Relaxed structures: BaMg2P2

The crystal structure of BaMg2P2 was changed from I4/mmm to Fddd or P-3m1. The composition was held, and the atoms and the lattice relaxed within each structure's symmetry.

BaMg2P2 (I4/mmm), relaxed in LDA (GPAW):
{"group": "I4/mmm", "cell": {"a": 4.17, "c": 13.046}, "sites": [["Ba", "2a", 0, 0, 0], ["Mg", "4d", 0, 0.5, 0.25], ["P", "4e", 0, 0, 0.3633]]}

BaMg2P2 (Fddd), relaxed in r2SCAN (VASP):
{"group": "Fddd", "origin": 2, "cell": {"a": 8.382, "b": 10.777, "c": 11.213}, "sites": [["Ba", "8b", 0.125, 0.125, 0.625], ["Mg", "16g", 0.125, 0.125, 0.2567], ["P", "16f", 0.125, 0.3248, 0.125]]}

BaMg2P2 (Fddd), relaxed in PBEsol (VASP):
{"group": "Fddd", "origin": 2, "cell": {"a": 8.412, "b": 10.697, "c": 11.062}, "sites": [["Ba", "8b", 0.125, 0.125, 0.625], ["Mg", "16g", 0.125, 0.125, 0.2571], ["P", "16f", 0.125, 0.3271, 0.125]]}

BaMg2P2 (P-3m1), relaxed in r2SCAN (VASP):
{"group": "P-3m1", "cell": {"a": 4.362, "c": 7.601}, "sites": [["Ba", "1a", 0, 0, 0], ["Mg", "2d", "1/3", "2/3", 0.3776], ["P", "2d", "1/3", "2/3", 0.7222]]}

BaMg2P2 (P-3m1), relaxed in LDA (GPAW):
{"group": "P-3m1", "cell": {"a": 4.306, "c": 7.449}, "sites": [["Ba", "1a", 0, 0, 0], ["Mg", "2d", "1/3", "2/3", 0.3761], ["P", "2d", "1/3", "2/3", 0.7254]]}
